Crystal record: Cu2NiMoO6 (R3)

This crystal was modelled from Mn2FeMoO6 (R3) by replacing Fe by Ni, then replacing Mn by Cu.

How was it computed?
We optimised the atoms and lattice with plane-wave PBEsol in VASP, keeping the symmetry. We then ran LDA+U (GPAW; U = 5.0 eV on Cu 3d, U = 3.9 eV on Mn 3d, U = 6.2 eV on Ni 3d) on the result.

Computing times, on virtual CPUs of a shared Intel Xeon server
Method | k-points | One run
PBEsol (VASP) | 8×8×8 | not given
LDA+U (GPAW) | 8×8×8 | 6.4 min on 8 CPUs
r2SCAN (Quantum ESPRESSO) | 8×8×8 | not given
PBEsol+DMFT (w2dynamics) | 8×8×8 | not given
One run is the wall time to compute the 10-atom cell from scratch, at fixed geometry with those k-points, plus any analysis of its bands, orbitals and charges, which differs between methods. DMFT's k-points and times are for primitive cells, which can have fewer atoms, and one run covers its bands and all the iterations of its loop.

An atom moved by 0.8 Å as the cell relaxed, so its bonds may not be those that it was built with. PBEsol often misses the gap of magnetic compounds like this one. Bulk Cu2NiMoO6 was computed with parallel spins. At its relaxed geometry under PBEsol, one antiparallel start ends within 15 meV per magnetic atom, so the true order is left open.

Where are the atoms?
The crystal is trigonal (R3). Its primitive cell in POSCAR format:
Cu2NiMoO6
1.0
2.5215 1.4558 4.6125
-2.5215 1.4558 4.6125
0 -2.9116 4.6125
O Cu Ni Mo
6 2 1 1
Direct
0.4045 0.0391 0.6887
0.0391 0.6887 0.4045
0.6887 0.4045 0.0391
0.5687 0.9067 0.163
0.9067 0.163 0.5687
0.163 0.5687 0.9067
0.9792 0.9792 0.9792
0.5384 0.5384 0.5384
0.2863 0.2863 0.2863
0.774 0.774 0.774

What does the calculation predict?
Formation energy (eV/atom): PBEsol gives −1.120
Spin moment per atom (μB): PBEsol gives 0.35, LDA+U gives 0.40
Volume per atom (Å³): PBEsol gives 10.16

It has no band gap in PBEsol, and the states at the Fermi level are mainly Cu d, O p and Ni d. Local-orbital optB88-vdW in the program SIESTA disagrees on the spin moment per atom, giving 0.14 μB. Dynamical mean-field theory (PBEsol+DMFT in w2dynamics; U = 9.4 eV and J = 0.98 eV on Cu d; U = 3.7 eV and J = 0.53 eV on Mo d; U = 8.9 eV and J = 0.93 eV on Ni d; a static U of 8 eV on O p) describes the paramagnet at 600 K. Such results depend on U and J, and a gap is typically 0.6 eV off. The paramagnet is an insulator, whose states are 52% Cu and Ni and Mo d just below the gap and 76% just above. It has a gap of about 1.8 eV and unscreened d moments of up to 1.8 μB.

What is known of its stability?
At 0 K, the machine-learned potential SevenNet-0 finds no imaginary vibration in a supercell of 80 atoms.